Relaxed structures: FeCo2Ga

Hydrostatic pressure was applied to FeCo2Ga. The atoms and the lattice relaxed at each pressure.

FeCo2Ga (Fm-3m), spin-polarized, relaxed in PBEsol (GPAW):
{"group": "Fm-3m", "cell": {"a": 5.66}, "sites": [["Co", "8c", 0.25, 0.25, 0.25], ["Fe", "4a", 0, 0, 0], ["Ga", "4b", 0, 0, 0.5]]}

FeCo2Ga (Fm-3m), spin-polarized, relaxed in LDA (VASP):
{"group": "Fm-3m", "cell": {"a": 5.572}, "sites": [["Co", "8c", 0.25, 0.25, 0.25], ["Fe", "4a", 0, 0, 0], ["Ga", "4b", 0, 0, 0.5]]}

FeCo2Ga (Fm-3m), at 1.5 GPa, spin-polarized, relaxed in PBEsol (GPAW):
{"group": "Fm-3m", "cell": {"a": 5.647}, "sites": [["Co", "8c", 0.25, 0.25, 0.25], ["Fe", "4a", 0, 0, 0], ["Ga", "4b", 0, 0, 0.5]]}

FeCo2Ga (Fm-3m), at 1.5 GPa, spin-polarized, relaxed in LDA (VASP):
{"group": "Fm-3m", "cell": {"a": 5.561}, "sites": [["Co", "8c", 0.25, 0.25, 0.25], ["Fe", "4a", 0, 0, 0], ["Ga", "4b", 0, 0, 0.5]]}

FeCo2Ga (Fm-3m), at 1.5 GPa, spin-polarized, relaxed in BEEF-vdW (VASP):
{"group": "Fm-3m", "cell": {"a": 5.718}, "sites": [["Co", "8c", 0.25, 0.25, 0.25], ["Fe", "4a", 0, 0, 0], ["Ga", "4b", 0, 0, 0.5]]}

FeCo2Ga (Fm-3m), at 1.5 GPa, spin-polarized, relaxed in r2SCAN (VASP):
{"group": "Fm-3m", "cell": {"a": 5.655}, "sites": [["Co", "8c", 0.25, 0.25, 0.25], ["Fe", "4a", 0, 0, 0], ["Ga", "4b", 0, 0, 0.5]]}

FeCo2Ga (Fm-3m), at 3 GPa, spin-polarized, relaxed in PBEsol (GPAW):
{"group": "Fm-3m", "cell": {"a": 5.635}, "sites": [["Co", "8c", 0.25, 0.25, 0.25], ["Fe", "4a", 0, 0, 0], ["Ga", "4b", 0, 0, 0.5]]}

FeCo2Ga (Fm-3m), at 3 GPa, spin-polarized, relaxed in LDA (VASP):
{"group": "Fm-3m", "cell": {"a": 5.549}, "sites": [["Co", "8c", 0.25, 0.25, 0.25], ["Fe", "4a", 0, 0, 0], ["Ga", "4b", 0, 0, 0.5]]}

FeCo2Ga (Fm-3m), at 3 GPa, spin-polarized, relaxed in BEEF-vdW (VASP):
{"group": "Fm-3m", "cell": {"a": 5.703}, "sites": [["Co", "8c", 0.25, 0.25, 0.25], ["Fe", "4a", 0, 0, 0], ["Ga", "4b", 0, 0, 0.5]]}

FeCo2Ga (Fm-3m), at 3 GPa, spin-polarized, relaxed in r2SCAN (VASP):
{"group": "Fm-3m", "cell": {"a": 5.642}, "sites": [["Co", "8c", 0.25, 0.25, 0.25], ["Fe", "4a", 0, 0, 0], ["Ga", "4b", 0, 0, 0.5]]}

FeCo2Ga (Fm-3m), at 4.5 GPa, spin-polarized, relaxed in PBEsol (GPAW):
{"group": "Fm-3m", "cell": {"a": 5.623}, "sites": [["Co", "8c", 0.25, 0.25, 0.25], ["Fe", "4a", 0, 0, 0], ["Ga", "4b", 0, 0, 0.5]]}

FeCo2Ga (Fm-3m), at 4.5 GPa, spin-polarized, relaxed in LDA (VASP):
{"group": "Fm-3m", "cell": {"a": 5.538}, "sites": [["Co", "8c", 0.25, 0.25, 0.25], ["Fe", "4a", 0, 0, 0], ["Ga", "4b", 0, 0, 0.5]]}

FeCo2Ga (Fm-3m), at 4.5 GPa, spin-polarized, relaxed in BEEF-vdW (VASP):
{"group": "Fm-3m", "cell": {"a": 5.689}, "sites": [["Co", "8c", 0.25, 0.25, 0.25], ["Fe", "4a", 0, 0, 0], ["Ga", "4b", 0, 0, 0.5]]}

FeCo2Ga (Fm-3m), at 4.5 GPa, spin-polarized, relaxed in r2SCAN (VASP):
{"group": "Fm-3m", "cell": {"a": 5.629}, "sites": [["Co", "8c", 0.25, 0.25, 0.25], ["Fe", "4a", 0, 0, 0], ["Ga", "4b", 0, 0, 0.5]]}

FeCo2Ga (Fm-3m), at 6 GPa, spin-polarized, relaxed in PBEsol (GPAW):
{"group": "Fm-3m", "cell": {"a": 5.611}, "sites": [["Co", "8c", 0.25, 0.25, 0.25], ["Fe", "4a", 0, 0, 0], ["Ga", "4b", 0, 0, 0.5]]}

FeCo2Ga (Fm-3m), at 6 GPa, spin-polarized, relaxed in LDA (VASP):
{"group": "Fm-3m", "cell": {"a": 5.528}, "sites": [["Co", "8c", 0.25, 0.25, 0.25], ["Fe", "4a", 0, 0, 0], ["Ga", "4b", 0, 0, 0.5]]}

FeCo2Ga (Fm-3m), at 6 GPa, spin-polarized, relaxed in BEEF-vdW (VASP):
{"group": "Fm-3m", "cell": {"a": 5.675}, "sites": [["Co", "8c", 0.25, 0.25, 0.25], ["Fe", "4a", 0, 0, 0], ["Ga", "4b", 0, 0, 0.5]]}
